Crystal record: Sr4PbO6 (R-3c)

Sr4PbO6 was built from Sr4SnO6 (R-3c) by replacing Sn by Pb.

Method
VASP relaxed the cell in r2SCAN, with PBE PAW potentials (O, Sr_sv, Pb_d), a 520 eV cutoff, Gaussian smearing of 0.02 eV. That geometry also served for the hybrid HSE06 (VASP). A copy was also relaxed with PBEsol (VASP) and MS2 (VASP).

Computing times, on virtual CPUs of a shared Intel Xeon server
Method | k-points | One run
r2SCAN (VASP) | 3×3×3 | 4.9 min on 2 CPUs
PBEsol (VASP) | 3×3×3 | 4.2 min on 1 CPU
MS2 (VASP) | 3×3×3 | 3 min on 6 CPUs
MN15 (VASP) | 2×2×2 | 7.8 min on 16 CPUs
HSE06 (VASP) | 2×2×2 | 4.7 min on 16 CPUs
One run is the wall time to compute the 22-atom cell from scratch, at fixed geometry with those k-points, plus any analysis of its bands, orbitals and charges, which differs between methods.

Spin-orbit coupling is left out of the properties listed below, though the crystal holds Pb. Optical values are for the mean permittivity over polarisations, from direct transitions, broadened by 0.1 eV or more, and lack excitons, local fields and phonons. They have a k-mesh of their own (6×6×6), which can leave them a few per cent off. For HSE06 they come from the transitions of r2SCAN, all moved by the difference between the direct gaps, which can jump by a few tenths of an eV where that gap changes its k-point or its bands. The onset of absorption is not the band gap. In tests on known crystals, it was typically 23% too low in PBEsol and 8% too low in r2SCAN, but 9% too high with the hybrid HSE06. In tests on transparent crystals, the index at 589 nm was typically 11% too high in PBEsol and 6% too high in r2SCAN, and 3 or 4% off with the hybrid HSE06. In tests on known crystals, the index and extinction at 193 nm were typically 0.1 off, and at times 0.6. A method whose gap is too narrow can find absorption in a crystal that is really transparent at that wavelength.

Structure
The crystal is trigonal, R-3c (No. 167, hexagonal axes), with a = 10.052 Å, c = 12.170 Å. Its sites are O 36f (0.1914, 0.0304, 0.1056); Sr 6a (0, 0, 1/4), 18e (0, 0.3588, 1/4); Pb 6b (0, 0, 0). Pb has 6 O at 2.20 Å.

Properties
Property | r2SCAN | HSE06 | PBEsol | MS2
Band gap (eV) | 2.54 | 3.41 | 2.09 | 2.32
Formation energy (eV/atom) | −2.529 | n/a | −2.374 | −2.445
Volume per atom (Å³) | 16.14 | n/a | 15.84 | 16.11
Onset of strong absorption (10 per μm), in eV | 3.43 | 4.29 | 3.01 | n/a
Reflectance at 589 nm (%) | 12.9 | 10.9 | 16.4 | n/a
Refractive index at 589 nm | 2.12 | 1.98 | 2.36 | n/a
Extinction coefficient at 193 nm | 1.32 | 0.25 | 1.07 | n/a
Harmonic-mean electron mass (m_e) | 0.406 | n/a | 0.365 | 0.385

In r2SCAN the valence edge is mainly O p; the conduction edge is mainly O p and Pb s. MN15 typically makes a semiconductor's gap 1.1 eV too wide. The hybrid MN15 in the program VASP disagrees on the band gap, giving 4.83 eV.